Relaxed structures: Nb3WAl2C2

In Nb3WAl2C2, one C atom in 8 (next to 6 Nb) was replaced by B, Si or P. All runs used one cell of 32 atoms, in which the atoms and the lattice relaxed.

B substituting for C (next to 6 Nb) in Nb3WAl2C2 (P3m1), 1 in 8, relaxed in r2SCAN:
{"group": "P3m1", "cell": {"a": 6.187, "c": 13.776}, "sites": [["Al", "1b", "1/3", "2/3", 0.7474], ["Al", "1c", "2/3", "1/3", 0.2566], ["Al", "3d", 0.1675, 0.335, 0.2562], ["Al", "3d", 0.3348, 0.1674, 0.748], ["B", "1a", 0, 0, 0.002], ["C", "1a", 0, 0, 0.4936], ["C", "3d", 0.5, 0, 0.0021], ["C", "3d", 0.5, 0.0001, 0.4937], ["Nb", "1b", "1/3", "2/3", 0.0929], ["Nb", "1c", "2/3", "1/3", 0.5847], ["Nb", "1c", "2/3", "1/3", 0.9113], ["Nb", "3d", 0.1666, 0.3332, 0.5851], ["Nb", "3d", 0.1682, 0.3365, 0.9097], ["Nb", "3d", 0.3363, 0.1681, 0.0946], ["W", "1b", "1/3", "2/3", 0.4113], ["W", "3d", 0.3333, 0.1667, 0.4108]]}

B substituting for C (next to 6 Nb) in Nb3WAl2C2 (P3m1), 1 in 8, relaxed in PBEsol:
{"group": "P3m1", "cell": {"a": 6.159, "c": 13.705}, "sites": [["Al", "1b", "1/3", "2/3", 0.7474], ["Al", "1c", "2/3", "1/3", 0.2562], ["Al", "3d", 0.1674, 0.3347, 0.2556], ["Al", "3d", 0.3346, 0.1673, 0.7481], ["B", "1a", 0, 0, 0.0019], ["C", "1a", 0, 0, 0.4942], ["C", "3d", 0, 0.5, 0.0019], ["C", "3d", 0.5, 0.0001, 0.4943], ["Nb", "1b", "1/3", "2/3", 0.0922], ["Nb", "1c", "2/3", "1/3", 0.5847], ["Nb", "1c", "2/3", "1/3", 0.9118], ["Nb", "3d", 0.1666, 0.3332, 0.585], ["Nb", "3d", 0.1685, 0.337, 0.91], ["Nb", "3d", 0.3368, 0.1684, 0.0939], ["W", "1b", "1/3", "2/3", 0.4116], ["W", "3d", 0.3333, 0.1667, 0.4112]]}

B substituting for C (next to 6 Nb) in Nb3WAl2C2 (P3m1), 1 in 8, relaxed in HSE06:
{"group": "P3m1", "cell": {"a": 6.175, "c": 13.677}, "sites": [["Al", "1b", "1/3", "2/3", 0.7473], ["Al", "1c", "2/3", "1/3", 0.2567], ["Al", "3d", 0.1675, 0.3349, 0.2561], ["Al", "3d", 0.3348, 0.1674, 0.7479], ["B", "1a", 0, 0, 0.0019], ["C", "1a", 0, 0, 0.4942], ["C", "3d", 0.5, 0, 0.0019], ["C", "3d", 0.5001, 0.0001, 0.4941], ["Nb", "1b", "1/3", "2/3", 0.0922], ["Nb", "1c", "2/3", "1/3", 0.584], ["Nb", "1c", "2/3", "1/3", 0.9117], ["Nb", "3d", 0.1666, 0.3333, 0.5845], ["Nb", "3d", 0.1684, 0.3367, 0.91], ["Nb", "3d", 0.3366, 0.1683, 0.0939], ["W", "1b", "1/3", "2/3", 0.412], ["W", "3d", 0.3331, 0.1665, 0.4115]]}

Si substituting for C (next to 6 Nb) in Nb3WAl2C2 (P3m1), 1 in 8, relaxed in r2SCAN:
{"group": "P3m1", "cell": {"a": 6.26, "c": 13.774}, "sites": [["Al", "1b", "1/3", "2/3", 0.7425], ["Al", "1c", "2/3", "1/3", 0.2614], ["Al", "3d", 0.171, 0.342, 0.2581], ["Al", "3d", 0.3417, 0.1709, 0.7462], ["C", "1a", 0, 0, 0.4933], ["C", "3d", 0, 0.5, 0.0022], ["C", "3d", 0.5002, 0.0004, 0.4936], ["Nb", "1b", "1/3", "2/3", 0.0908], ["Nb", "1c", "2/3", "1/3", 0.5825], ["Nb", "1c", "2/3", "1/3", 0.9134], ["Nb", "3d", 0.1663, 0.3326, 0.584], ["Nb", "3d", 0.1763, 0.3526, 0.9034], ["Nb", "3d", 0.3526, 0.1763, 0.101], ["Si", "1a", 0, 0, 0.002], ["W", "1b", "1/3", "2/3", 0.4136], ["W", "3d", 0.3329, 0.1664, 0.4117]]}

Si substituting for C (next to 6 Nb) in Nb3WAl2C2 (P3m1), 1 in 8, relaxed in PBEsol:
{"group": "P3m1", "cell": {"a": 6.228, "c": 13.712}, "sites": [["Al", "1b", "1/3", "2/3", 0.7425], ["Al", "1c", "2/3", "1/3", 0.261], ["Al", "3d", 0.1703, 0.3405, 0.2573], ["Al", "3d", 0.3405, 0.1702, 0.7465], ["C", "1a", 0, 0, 0.494], ["C", "3d", 0, 0.5, 0.0019], ["C", "3d", 0.5001, 0.0002, 0.4942], ["Nb", "1b", "1/3", "2/3", 0.0903], ["Nb", "1c", "2/3", "1/3", 0.5827], ["Nb", "1c", "2/3", "1/3", 0.9136], ["Nb", "3d", 0.1663, 0.3326, 0.5839], ["Nb", "3d", 0.1768, 0.3536, 0.9037], ["Nb", "3d", 0.3538, 0.1769, 0.1003], ["Si", "1a", 0, 0, 0.0019], ["W", "1b", "1/3", "2/3", 0.4137], ["W", "3d", 0.3329, 0.1664, 0.4122]]}

Si substituting for C (next to 6 Nb) in Nb3WAl2C2 (P3m1), 1 in 8, relaxed in HSE06:
{"group": "P3m1", "cell": {"a": 6.242, "c": 13.691}, "sites": [["Al", "1b", "1/3", "2/3", 0.7428], ["Al", "1c", "2/3", "1/3", 0.261], ["Al", "3d", 0.1708, 0.3415, 0.2578], ["Al", "3d", 0.3411, 0.1705, 0.7464], ["C", "1a", 0, 0, 0.4938], ["C", "3d", 0.0001, 0.5, 0.002], ["C", "3d", 0.5002, 0.0004, 0.494], ["Nb", "1b", "1/3", "2/3", 0.0898], ["Nb", "1c", "2/3", "1/3", 0.5823], ["Nb", "1c", "2/3", "1/3", 0.9139], ["Nb", "3d", 0.1663, 0.3326, 0.5835], ["Nb", "3d", 0.1764, 0.3528, 0.9039], ["Nb", "3d", 0.353, 0.1765, 0.1002], ["Si", "1a", 0, 0, 0.0019], ["W", "1b", "1/3", "2/3", 0.4141], ["W", "3d", 0.3329, 0.1664, 0.4123]]}

P substituting for C (next to 6 Nb) in Nb3WAl2C2 (P3m1), 1 in 8, relaxed in r2SCAN:
{"group": "P3m1", "cell": {"a": 6.25, "c": 13.772}, "sites": [["Al", "1b", "1/3", "2/3", 0.7432], ["Al", "1c", "2/3", "1/3", 0.2608], ["Al", "3d", 0.17, 0.3401, 0.2577], ["Al", "3d", 0.3404, 0.1702, 0.7465], ["C", "1a", 0, 0, 0.4935], ["C", "3d", 0.0001, 0.5, 0.0021], ["C", "3d", 0.5001, 0.0002, 0.4936], ["Nb", "1b", "1/3", "2/3", 0.091], ["Nb", "1c", "2/3", "1/3", 0.5831], ["Nb", "1c", "2/3", "1/3", 0.9131], ["Nb", "3d", 0.1664, 0.3327, 0.5842], ["Nb", "3d", 0.1752, 0.3503, 0.9047], ["Nb", "3d", 0.3509, 0.1754, 0.0996], ["P", "1a", 0, 0, 0.0021], ["W", "1b", "1/3", "2/3", 0.413], ["W", "3d", 0.333, 0.1665, 0.4116]]}

P substituting for C (next to 6 Nb) in Nb3WAl2C2 (P3m1), 1 in 8, relaxed in PBEsol:
{"group": "P3m1", "cell": {"a": 6.22, "c": 13.703}, "sites": [["Al", "1b", "1/3", "2/3", 0.7433], ["Al", "1c", "2/3", "1/3", 0.2604], ["Al", "3d", 0.1695, 0.339, 0.257], ["Al", "3d", 0.3393, 0.1697, 0.7468], ["C", "1a", 0, 0, 0.4941], ["C", "3d", 0.0001, 0.5, 0.0019], ["C", "3d", 0.5001, 0.0001, 0.4942], ["Nb", "1b", "1/3", "2/3", 0.0904], ["Nb", "1c", "2/3", "1/3", 0.5833], ["Nb", "1c", "2/3", "1/3", 0.9133], ["Nb", "3d", 0.1664, 0.3328, 0.5841], ["Nb", "3d", 0.1755, 0.351, 0.9053], ["Nb", "3d", 0.3516, 0.1758, 0.0986], ["P", "1a", 0, 0, 0.002], ["W", "1b", "1/3", "2/3", 0.4131], ["W", "3d", 0.333, 0.1665, 0.4121]]}

P substituting for C (next to 6 Nb) in Nb3WAl2C2 (P3m1), 1 in 8, relaxed in HSE06:
{"group": "P3m1", "cell": {"a": 6.237, "c": 13.675}, "sites": [["Al", "1b", "1/3", "2/3", 0.7435], ["Al", "1c", "2/3", "1/3", 0.2604], ["Al", "3d", 0.1701, 0.3402, 0.2573], ["Al", "3d", 0.34, 0.17, 0.7468], ["C", "1a", 0, 0, 0.4939], ["C", "3d", 0, 0.5, 0.0019], ["C", "3d", 0.5001, 0.0003, 0.4941], ["Nb", "1b", "1/3", "2/3", 0.0898], ["Nb", "1c", "2/3", "1/3", 0.5828], ["Nb", "1c", "2/3", "1/3", 0.9138], ["Nb", "3d", 0.1663, 0.3327, 0.5838], ["Nb", "3d", 0.1752, 0.3505, 0.9055], ["Nb", "3d", 0.3512, 0.1756, 0.0984], ["P", "1a", 0, 0, 0.002], ["W", "1b", "1/3", "2/3", 0.4136], ["W", "3d", 0.3331, 0.1665, 0.4122]]}
